Relaxed structures: In5N2PAs2

In In5N2PAs2, a fraction x of the As atoms was replaced by Sb. Every composition used one cell of 10 atoms with 2 of these sites, and the atoms and the lattice relaxed.

In5N2PAs2 (Cm), relaxed in SG4 (VASP):
{"group": "Cm", "cell": {"a": 13.051, "b": 3.948, "c": 9.708, "beta": 120.27}, "sites": [["As", "2a", 0.0143, 0, 0.0325], ["As", "2a", 0.3792, 0, 0.5621], ["In", "2a", 0.145, 0.5, 0.2053], ["In", "2a", 0.1648, 0, 0.5153], ["In", "2a", 0.2947, 0.5, 0.9733], ["In", "2a", 0.4066, 0, 0.3119], ["In", "2a", 0.489, 0.5, 0.7507], ["N", "2a", 0.0953, 0.5, 0.3933], ["N", "2a", 0.3154, 0.5, 0.2094], ["P", "2a", 0.1955, 0, 0.7962]]}

In5N2PAs2 (Cm), relaxed in HSE03 (our DFT code):
{"group": "Cm", "cell": {"a": 13.1, "b": 3.967, "c": 9.748, "beta": 120.12}, "sites": [["As", "2a", 0.1198, 0.5, 0.4353], ["As", "2a", 0.4857, 0.5, 0.9691], ["In", "2a", 0.01, 0, 0.2497], ["In", "2a", 0.0937, 0.5, 0.6859], ["In", "2a", 0.2043, 0, 0.0257], ["In", "2a", 0.3345, 0.5, 0.4848], ["In", "2a", 0.3572, 0, 0.7976], ["N", "2a", 0.1855, 0, 0.7912], ["N", "2a", 0.4056, 0, 0.6076], ["P", "2a", 0.3037, 0.5, 0.2031]]}

In5N2PAs2 (Cm), relaxed in HSE06 (our DFT code):
{"group": "Cm", "cell": {"a": 13.084, "b": 3.962, "c": 9.735, "beta": 120.13}, "sites": [["As", "2a", 0.1198, 0.5, 0.4354], ["As", "2a", 0.4857, 0.5, 0.9691], ["In", "2a", 0.0101, 0, 0.2497], ["In", "2a", 0.0937, 0.5, 0.6859], ["In", "2a", 0.2043, 0, 0.0258], ["In", "2a", 0.3344, 0.5, 0.4848], ["In", "2a", 0.3572, 0, 0.7976], ["N", "2a", 0.1855, 0, 0.7912], ["N", "2a", 0.4056, 0, 0.6075], ["P", "2a", 0.3038, 0.5, 0.2031]]}

In5N2PAs2 (Cm), relaxed in rev-vdW-DF2 (CP2K):
{"group": "Cm", "cell": {"a": 13.264, "b": 4.011, "c": 9.876, "beta": 120.04}, "sites": [["As", "2a", 0.1197, 0.5, 0.4361], ["As", "2a", 0.4865, 0.5, 0.9689], ["In", "2a", 0.0103, 0, 0.2493], ["In", "2a", 0.093, 0.5, 0.6869], ["In", "2a", 0.2055, 0, 0.0267], ["In", "2a", 0.334, 0.5, 0.4834], ["In", "2a", 0.357, 0, 0.7976], ["N", "2a", 0.1853, 0, 0.7912], ["N", "2a", 0.4045, 0, 0.6069], ["P", "2a", 0.3042, 0.5, 0.2031]]}

In5N2PSbAs (Cm), relaxed in r2SCAN (our DFT code):
{"group": "Cm", "cell": {"a": 13.334, "b": 4.012, "c": 9.911, "beta": 120.39}, "sites": [["As", "2a", 0.1252, 0.5, 0.4483], ["In", "2a", 0.016, 0, 0.2678], ["In", "2a", 0.0894, 0.5, 0.6886], ["In", "2a", 0.215, 0, 0.0269], ["In", "2a", 0.333, 0.5, 0.4794], ["In", "2a", 0.3433, 0, 0.7763], ["N", "2a", 0.1812, 0, 0.7875], ["N", "2a", 0.4014, 0, 0.599], ["P", "2a", 0.308, 0.5, 0.2045], ["Sb", "2a", 0.4875, 0.5, 0.9717]]}

In5N2PSbAs (Cm), relaxed in PBEsol (our DFT code):
{"group": "Cm", "cell": {"a": 13.3, "b": 3.946, "c": 9.912, "beta": 119.86}, "sites": [["As", "2a", 0.1256, 0.5, 0.4502], ["In", "2a", 0.0159, 0, 0.2682], ["In", "2a", 0.0887, 0.5, 0.6901], ["In", "2a", 0.2167, 0, 0.0268], ["In", "2a", 0.3329, 0.5, 0.4783], ["In", "2a", 0.3401, 0, 0.7713], ["N", "2a", 0.1814, 0, 0.7882], ["N", "2a", 0.4011, 0, 0.5991], ["P", "2a", 0.3082, 0.5, 0.2049], ["Sb", "2a", 0.4892, 0.5, 0.973]]}

In5N2PSbAs (Cm), relaxed in SG4 (VASP):
{"group": "Cm", "cell": {"a": 13.287, "b": 3.932, "c": 9.909, "beta": 119.95}, "sites": [["As", "2a", 0.1269, 0.5, 0.4533], ["In", "2a", 0.0171, 0, 0.2684], ["In", "2a", 0.0883, 0.5, 0.6924], ["In", "2a", 0.2179, 0, 0.0274], ["In", "2a", 0.3333, 0.5, 0.4776], ["In", "2a", 0.3373, 0, 0.7672], ["N", "2a", 0.1808, 0, 0.7883], ["N", "2a", 0.4006, 0, 0.598], ["P", "2a", 0.3091, 0.5, 0.2055], ["Sb", "2a", 0.4889, 0.5, 0.9717]]}

In5N2PSbAs (Cm), relaxed in HSE03 (our DFT code):
{"group": "Cm", "cell": {"a": 13.317, "b": 4.009, "c": 9.899, "beta": 120.31}, "sites": [["As", "2a", 0.1248, 0.5, 0.4476], ["In", "2a", 0.0154, 0, 0.267], ["In", "2a", 0.0895, 0.5, 0.6885], ["In", "2a", 0.215, 0, 0.0268], ["In", "2a", 0.3329, 0.5, 0.4798], ["In", "2a", 0.344, 0, 0.7774], ["N", "2a", 0.1814, 0, 0.7878], ["N", "2a", 0.4018, 0, 0.5993], ["P", "2a", 0.3078, 0.5, 0.2045], ["Sb", "2a", 0.4875, 0.5, 0.9714]]}

In5N2PSbAs (Cm), relaxed in HSE06 (our DFT code):
{"group": "Cm", "cell": {"a": 13.299, "b": 4.008, "c": 9.883, "beta": 120.36}, "sites": [["As", "2a", 0.3752, 0, 0.5524], ["In", "2a", 0.1558, 0.5, 0.2224], ["In", "2a", 0.1671, 0, 0.5202], ["In", "2a", 0.2851, 0.5, 0.9731], ["In", "2a", 0.4105, 0, 0.3115], ["In", "2a", 0.4844, 0.5, 0.733], ["N", "2a", 0.0983, 0.5, 0.4008], ["N", "2a", 0.3187, 0.5, 0.2124], ["P", "2a", 0.1922, 0, 0.7955], ["Sb", "2a", 0.0127, 0, 0.0288]]}

In5N2PSbAs (Cm), relaxed in rev-vdW-DF2 (CP2K):
{"group": "Cm", "cell": {"a": 13.517, "b": 4.012, "c": 10.079, "beta": 119.84}, "sites": [["As", "2a", 0.1251, 0.5, 0.4495], ["In", "2a", 0.0155, 0, 0.2683], ["In", "2a", 0.0884, 0.5, 0.6893], ["In", "2a", 0.2173, 0, 0.0271], ["In", "2a", 0.3324, 0.5, 0.4776], ["In", "2a", 0.3409, 0, 0.7726], ["N", "2a", 0.1816, 0, 0.7884], ["N", "2a", 0.4009, 0, 0.599], ["P", "2a", 0.3082, 0.5, 0.2046], ["Sb", "2a", 0.4897, 0.5, 0.9736]]}

In5N2PSb2 (Cm), relaxed in PBEsol (our DFT code):
{"group": "Cm", "cell": {"a": 13.49, "b": 3.995, "c": 10.03, "beta": 119.6}, "sites": [["In", "2a", 0.1548, 0, 0.5144], ["In", "2a", 0.1625, 0.5, 0.2305], ["In", "2a", 0.2836, 0.5, 0.9685], ["In", "2a", 0.4085, 0, 0.2954], ["In", "2a", 0.4967, 0.5, 0.7563], ["N", "2a", 0.0943, 0.5, 0.3955], ["N", "2a", 0.3161, 0.5, 0.2034], ["P", "2a", 0.1949, 0, 0.7948], ["Sb", "2a", 0.014, 0, 0.0399], ["Sb", "2a", 0.3746, 0, 0.5514]]}

In5N2PSb2 (Cm), relaxed in HSE03 (our DFT code):
{"group": "Cm", "cell": {"a": 13.506, "b": 4.064, "c": 10.027, "beta": 120.03}, "sites": [["In", "2a", 0.0036, 0, 0.2457], ["In", "2a", 0.0921, 0.5, 0.7015], ["In", "2a", 0.2148, 0, 0.0307], ["In", "2a", 0.3417, 0, 0.7755], ["In", "2a", 0.3442, 0.5, 0.4862], ["N", "2a", 0.184, 0, 0.7958], ["N", "2a", 0.4063, 0, 0.6046], ["P", "2a", 0.3043, 0.5, 0.2039], ["Sb", "2a", 0.1243, 0.5, 0.4456], ["Sb", "2a", 0.4847, 0.5, 0.9604]]}

In5N2PSb2 (Cm), relaxed in HSE06 (our DFT code):
{"group": "Cm", "cell": {"a": 13.485, "b": 4.065, "c": 10.008, "beta": 120.11}, "sites": [["In", "2a", 0.0039, 0, 0.246], ["In", "2a", 0.0921, 0.5, 0.7013], ["In", "2a", 0.2146, 0, 0.0309], ["In", "2a", 0.342, 0, 0.7761], ["In", "2a", 0.344, 0.5, 0.4861], ["N", "2a", 0.1839, 0, 0.7957], ["N", "2a", 0.4062, 0, 0.6044], ["P", "2a", 0.3044, 0.5, 0.2038], ["Sb", "2a", 0.1243, 0.5, 0.4456], ["Sb", "2a", 0.4845, 0.5, 0.9602]]}

In5N2PSb2 (Cm), relaxed in rev-vdW-DF2 (CP2K):
{"group": "Cm", "cell": {"a": 13.701, "b": 4.065, "c": 10.203, "beta": 119.38}, "sites": [["In", "2a", 0.1555, 0, 0.5145], ["In", "2a", 0.1601, 0.5, 0.2268], ["In", "2a", 0.2829, 0.5, 0.9686], ["In", "2a", 0.4084, 0, 0.297], ["In", "2a", 0.4983, 0.5, 0.7568], ["N", "2a", 0.0943, 0.5, 0.395], ["N", "2a", 0.3154, 0.5, 0.2033], ["P", "2a", 0.196, 0, 0.7954], ["Sb", "2a", 0.013, 0, 0.0386], ["Sb", "2a", 0.3762, 0, 0.554]]}
